Relaxed structures: Co2Au

In Co2Au at 6 GPa, every Co atom was replaced by Cu, Pd or Ag. Each began in the structure of Co2Au, and the atoms and the lattice relaxed at 6 GPa within its symmetry.

Co2Au (P63/mmc), at 6 GPa, spin-polarized, relaxed in PBEsol (VASP):
{"group": "P6_3/mmc", "cell": {"a": 4.172, "c": 5.021}, "sites": [["Au", "2d", "1/3", "2/3", 0.75], ["Co", "2a", 0, 0, 0], ["Co", "2c", "1/3", "2/3", 0.25]]}

Cu2Au (P63/mmc), at 6 GPa, relaxed in PBEsol (VASP) (doubtful):
{"group": "P6_3/mmc", "cell": {"a": 4.25, "c": 5.049}, "sites": [["Au", "2d", "1/3", "2/3", 0.75], ["Cu", "2a", 0, 0, 0], ["Cu", "2c", "1/3", "2/3", 0.25]]}

Pd2Au (P63/mmc), at 6 GPa, relaxed in PBEsol (VASP):
{"group": "P6_3/mmc", "cell": {"a": 4.467, "c": 5.275}, "sites": [["Au", "2d", "1/3", "2/3", 0.75], ["Pd", "2a", 0, 0, 0], ["Pd", "2c", "1/3", "2/3", 0.25]]}

Ag2Au (P63/mmc), at 6 GPa, relaxed in PBEsol (VASP) (doubtful):
{"group": "P6_3/mmc", "cell": {"a": 4.572, "c": 5.445}, "sites": [["Ag", "2a", 0, 0, 0], ["Ag", "2c", "1/3", "2/3", 0.25], ["Au", "2d", "1/3", "2/3", 0.75]]}
